Hexagonal Y3Ni13C2 from first principles

The starting structure is that of Y3Ni13B2 (P6/mmm), with B replaced by C.

VASP relaxed the atoms and the lattice in PBE, with PBE PAW potentials (C, Ni_pv, Y_sv), a 520 eV cutoff, Gaussian smearing of 0.1 eV and 6×6×3 k-points along the computed cell's own vectors. The spins are collinear and spin–orbit coupling is left out, so no moment has an orbital part. An atom's moment is the part within a sphere round it, so the atoms' moments needn't add up to the cell's.

Computing times, on virtual CPUs of a shared server
Method | k-points | Work | Runs | Total CPU time
PBE (VASP) | 6×6×3 | 1 cell of 18 atoms, relaxed | 4 | 4.2 h
A total includes any relaxation, mostly from another method's geometry, and further runs for band edges, spin states, other properties or references, whose cells and meshes can differ.

The PBE formation energy is against the pure elements, each relaxed by the same method, and has no fitted corrections. In a test on known compounds, such values lay typically 0.05 eV per atom from measured enthalpies, and over 0.18 in one case of ten. It doesn't show whether the crystal is stable against other compounds.

The crystal is hexagonal (P6/mmm). Its 18-atom cell in POSCAR format:
Y3Ni13C2
1.0
4.9614 0 0
-2.4807 4.2967 0
0 0 10.6963
C Ni Y
2 13 3
Direct
0.3333 0.6667 0
0.6667 0.3333 0
0.5 0 0.8749
0 0.5 0.8749
0.5 0.5 0.8749
0.5 0 0.1251
0 0.5 0.1251
0.5 0.5 0.1251
0.3333 0.6667 0.6843
0.6667 0.3333 0.6843
0.6667 0.3333 0.3157
0.3333 0.6667 0.3157
0.5 0 0.5
0 0.5 0.5
0.5 0.5 0.5
0 0 0.6711
0 0 0.3289
0 0 0

Spin moments in μB, in the same order of atoms:
PBE: 0.01 0.01 0.06 0.06 0.06 0.06 0.06 0.06 0.19 0.19 0.19 0.19 0.35 0.35 0.35 −0.04 −0.04 0.00

Property | Method and value
Net spin moment of the 18-atom cell | PBE gives 1.99 μB
Formation energy | PBE gives −0.286 eV/atom
Volume | PBE gives 12.67 Å³ per atom

In PBE the state given has parallel spins, and no gap or one of under 0.1 eV. Its spins started with sizes of 1.5 μB on Ni. The crystal was first relaxed from a start with parallel spins, and two other patterns of signs were then tried at that geometry. Both ended with much the same moments as the first. An order that wasn't tried may lie lower. The relaxation kept the symmetry of the atoms and their starting spins. Any distortions of under 0.02 Å were then averaged out.